Relaxed structures: Y4CuSeS2

In Y4CuSeS2, every Y atom was replaced by Sc or Dy. Each began in the structure of Y4CuSeS2, and the atoms and the lattice relaxed within its symmetry.

Y4CuSeS2 (P2/m), relaxed in PBEsol (VASP):
{"group": "P2/m", "cell": {"a": 6.823, "b": 3.875, "c": 6.86, "beta": 108.81}, "sites": [["Cu", "1a", 0, 0, 0], ["S", "1f", 0, 0.5, 0.5], ["S", "1g", 0.5, 0, 0.5], ["Se", "1e", 0.5, 0.5, 0], ["Y", "2m", 0.2422, 0, 0.7376], ["Y", "2n", 0.2487, 0.5, 0.2568]]}

Y4CuSeS2 (P2/m), relaxed in TM (VASP):
{"group": "P2/m", "cell": {"a": 6.884, "b": 3.894, "c": 6.911, "beta": 108.71}, "sites": [["Cu", "1a", 0, 0, 0], ["S", "1f", 0, 0.5, 0.5], ["S", "1g", 0.5, 0, 0.5], ["Se", "1e", 0.5, 0.5, 0], ["Y", "2m", 0.2408, 0, 0.74], ["Y", "2n", 0.2457, 0.5, 0.2535]]}

Sc4CuSeS2 (P2/m), relaxed in PBEsol (VASP):
{"group": "P2/m", "cell": {"a": 6.387, "b": 3.64, "c": 6.507, "beta": 108.32}, "sites": [["Cu", "1a", 0, 0, 0], ["S", "1f", 0, 0.5, 0.5], ["S", "1g", 0.5, 0, 0.5], ["Sc", "2m", 0.2398, 0, 0.7346], ["Sc", "2n", 0.2509, 0.5, 0.261], ["Se", "1e", 0.5, 0.5, 0]]}

Sc4CuSeS2 (P2/m), relaxed in TM (VASP):
{"group": "P2/m", "cell": {"a": 6.446, "b": 3.653, "c": 6.56, "beta": 108.25}, "sites": [["Cu", "1a", 0, 0, 0], ["S", "1f", 0, 0.5, 0.5], ["S", "1g", 0.5, 0, 0.5], ["Sc", "2m", 0.2382, 0, 0.7381], ["Sc", "2n", 0.2475, 0.5, 0.257], ["Se", "1e", 0.5, 0.5, 0]]}

Sc4CuSeS2 (P2/m), held on the lattice of Y4CuSeS2, relaxed in r2SCAN (VASP):
{"group": "P2/m", "cell": {"a": 6.944, "b": 3.913, "c": 6.96, "beta": 108.72}, "sites": [["Cu", "1a", 0, 0, 0], ["S", "1f", 0, 0.5, 0.5], ["S", "1g", 0.5, 0, 0.5], ["Sc", "2m", 0.2286, 0, 0.7484], ["Sc", "2n", 0.2379, 0.5, 0.2466], ["Se", "1e", 0.5, 0.5, 0]]}

Sc4CuSeS2 (P2/m), held on the lattice of Y4CuSeS2, relaxed in PBEsol (VASP):
{"group": "P2/m", "cell": {"a": 6.823, "b": 3.875, "c": 6.86, "beta": 108.81}, "sites": [["Cu", "1a", 0, 0, 0], ["S", "1f", 0, 0.5, 0.5], ["S", "1g", 0.5, 0, 0.5], ["Sc", "2m", 0.2329, 0, 0.7363], ["Sc", "2n", 0.2461, 0.5, 0.2558], ["Se", "1e", 0.5, 0.5, 0]]}

Sc4CuSeS2 (P2/m), held on the lattice of Y4CuSeS2, relaxed in TM (VASP):
{"group": "P2/m", "cell": {"a": 6.884, "b": 3.895, "c": 6.91, "beta": 108.72}, "sites": [["Cu", "1a", 0, 0, 0], ["S", "1f", 0, 0.5, 0.5], ["S", "1g", 0.5, 0, 0.5], ["Sc", "2m", 0.2311, 0, 0.7435], ["Sc", "2n", 0.2386, 0.5, 0.2485], ["Se", "1e", 0.5, 0.5, 0]]}
